Relaxed structures: BaTi2AlO6

A uniaxial stress strained BaTi2AlO6 along [001]. Positive strain is tensile. Indices refer to the conventional cell of the ordered crystal (Cm). The atoms and the rest of the lattice relaxed, so that the only stress is the imposed one.

BaTi2AlO6 (Cm), spin-polarized, relaxed in PBEsol (VASP):
{"group": "Cm", "cell": {"a": 9.104, "b": 5.624, "c": 5.283, "beta": 125.47}, "sites": [["Al", "2a", 0.0006, 0, 0.5009], ["Ba", "2a", 0.2482, 0, 0.2554], ["O", "2a", 0.2495, 0, 0.7989], ["O", "2a", 0.2608, 0.5, 0.0866], ["O", "4b", 0.0598, 0.2855, 0.3566], ["O", "4b", 0.4391, 0.29, 0.7224], ["Ti", "2a", 0.2508, 0.5, 0.7066], ["Ti", "2a", 0.4922, 0, 0.9937]]}

BaTi2AlO6 (Cm), -2% uniaxial strain along [001], spin-polarized, relaxed in r2SCAN (VASP):
{"group": "Cm", "cell": {"a": 9.132, "b": 5.649, "c": 5.205, "beta": 124.51}, "sites": [["Al", "2a", 0.4993, 0.5, 0.5001], ["Ba", "2a", 0.2536, 0.5, 0.7613], ["O", "2a", 0.2387, 0, 0.5723], ["O", "2a", 0.2503, 0.5, 0.2942], ["O", "4b", 0.0564, 0.212, 0.8379], ["O", "4b", 0.4429, 0.2158, 0.2367], ["Ti", "2a", 0.0106, 0.5, 0.0137], ["Ti", "2a", 0.2488, 0, 0.2091]]}

BaTi2AlO6 (Cm), -2% uniaxial strain along [001], spin-polarized, relaxed in PBEsol (VASP):
{"group": "Cm", "cell": {"a": 9.07, "b": 5.663, "c": 5.177, "beta": 124.73}, "sites": [["Al", "2a", 0.001, 0, 0.5021], ["Ba", "2a", 0.2479, 0, 0.2566], ["O", "2a", 0.2495, 0, 0.7954], ["O", "2a", 0.2615, 0.5, 0.089], ["O", "4b", 0.0598, 0.2866, 0.3568], ["O", "4b", 0.4391, 0.2914, 0.7231], ["Ti", "2a", 0.2502, 0.5, 0.7049], ["Ti", "2a", 0.4921, 0, 0.9921]]}

BaTi2AlO6 (Cm), -1% uniaxial strain along [001], spin-polarized, relaxed in r2SCAN (VASP):
{"group": "Cm", "cell": {"a": 9.142, "b": 5.632, "c": 5.258, "beta": 124.85}, "sites": [["Al", "2a", 0.4994, 0.5, 0.4998], ["Ba", "2a", 0.2533, 0.5, 0.7603], ["O", "2a", 0.239, 0, 0.5721], ["O", "2a", 0.2504, 0.5, 0.2958], ["O", "4b", 0.0564, 0.2127, 0.8377], ["O", "4b", 0.4429, 0.2164, 0.2364], ["Ti", "2a", 0.0105, 0.5, 0.0139], ["Ti", "2a", 0.2488, 0, 0.21]]}

BaTi2AlO6 (Cm), -1% uniaxial strain along [001], spin-polarized, relaxed in PBEsol (VASP):
{"group": "Cm", "cell": {"a": 9.087, "b": 5.643, "c": 5.23, "beta": 125.11}, "sites": [["Al", "2a", 0.0008, 0, 0.5015], ["Ba", "2a", 0.248, 0, 0.256], ["O", "2a", 0.2495, 0, 0.7971], ["O", "2a", 0.261, 0.5, 0.0877], ["O", "4b", 0.0598, 0.286, 0.3567], ["O", "4b", 0.4392, 0.2907, 0.7227], ["Ti", "2a", 0.2505, 0.5, 0.7059], ["Ti", "2a", 0.4922, 0, 0.993]]}

BaTi2AlO6 (Cm), +1% uniaxial strain along [001], spin-polarized, relaxed in r2SCAN (VASP):
{"group": "Cm", "cell": {"a": 9.165, "b": 5.6, "c": 5.364, "beta": 125.52}, "sites": [["Al", "2a", 0.4996, 0.5, 0.4985], ["Ba", "2a", 0.2527, 0.5, 0.7578], ["O", "2a", 0.2394, 0, 0.572], ["O", "2a", 0.2505, 0.5, 0.2992], ["O", "4b", 0.0566, 0.2141, 0.838], ["O", "4b", 0.4428, 0.2175, 0.2358], ["Ti", "2a", 0.0102, 0.5, 0.0138], ["Ti", "2a", 0.2489, 0, 0.2113]]}

BaTi2AlO6 (Cm), +1% uniaxial strain along [001], spin-polarized, relaxed in PBEsol (VASP):
{"group": "Cm", "cell": {"a": 9.119, "b": 5.605, "c": 5.336, "beta": 125.79}, "sites": [["Al", "2a", 0.4995, 0.5, 0.4991], ["Ba", "2a", 0.2517, 0.5, 0.758], ["O", "2a", 0.2395, 0, 0.5646], ["O", "2a", 0.2505, 0.5, 0.3016], ["O", "4b", 0.0609, 0.2107, 0.844], ["O", "4b", 0.4401, 0.215, 0.2368], ["Ti", "2a", 0.0078, 0.5, 0.0097], ["Ti", "2a", 0.249, 0, 0.2052]]}

BaTi2AlO6 (Cm), +2% uniaxial strain along [001], spin-polarized, relaxed in r2SCAN (VASP):
{"group": "Cm", "cell": {"a": 9.178, "b": 5.585, "c": 5.417, "beta": 125.85}, "sites": [["Al", "2a", 0.0003, 0, 0.5026], ["Ba", "2a", 0.2476, 0, 0.2436], ["O", "2a", 0.2493, 0, 0.699], ["O", "2a", 0.2604, 0.5, 0.428], ["O", "4b", 0.0574, 0.2819, 0.7645], ["O", "4b", 0.4433, 0.2851, 0.1615], ["Ti", "2a", 0.251, 0.5, 0.7883], ["Ti", "2a", 0.4898, 0, 0.9863]]}

BaTi2AlO6 (Cm), +2% uniaxial strain along [001], spin-polarized, relaxed in PBEsol (VASP):
{"group": "Cm", "cell": {"a": 9.134, "b": 5.586, "c": 5.389, "beta": 126.11}, "sites": [["Al", "2a", 0.0004, 0, 0.5016], ["Ba", "2a", 0.2485, 0, 0.2431], ["O", "2a", 0.2494, 0, 0.6965], ["O", "2a", 0.2604, 0.5, 0.4357], ["O", "4b", 0.0601, 0.2845, 0.7633], ["O", "4b", 0.4389, 0.2885, 0.1559], ["Ti", "2a", 0.2511, 0.5, 0.7947], ["Ti", "2a", 0.4922, 0, 0.9899]]}

BaTi2AlO6 (Cm), +2% uniaxial strain along [001], other dimensions held, spin-polarized, relaxed in r2SCAN (VASP):
{"group": "Cm", "cell": {"a": 9.215, "b": 5.615, "c": 5.417, "beta": 125.73}, "sites": [["Al", "2a", 0.0006, 0, 0.5025], ["Ba", "2a", 0.2474, 0, 0.2426], ["O", "2a", 0.2494, 0, 0.6994], ["O", "2a", 0.2611, 0.5, 0.4303], ["O", "4b", 0.0577, 0.2825, 0.7646], ["O", "4b", 0.443, 0.2855, 0.161], ["Ti", "2a", 0.2511, 0.5, 0.7891], ["Ti", "2a", 0.4889, 0, 0.9849]]}

BaTi2AlO6 (Cm), +2% uniaxial strain along [001], other dimensions held, spin-polarized, relaxed in PBEsol (VASP):
{"group": "Cm", "cell": {"a": 9.166, "b": 5.624, "c": 5.389, "beta": 126.0}, "sites": [["Al", "2a", 0.4994, 0.5, 0.5], ["Ba", "2a", 0.2516, 0.5, 0.7454], ["O", "2a", 0.2389, 0, 0.916], ["O", "2a", 0.2506, 0.5, 0.1981], ["O", "4b", 0.0615, 0.2109, 0.2781], ["O", "4b", 0.4395, 0.2148, 0.6425], ["Ti", "2a", 0.0087, 0.5, 0.006], ["Ti", "2a", 0.2489, 0, 0.2933]]}
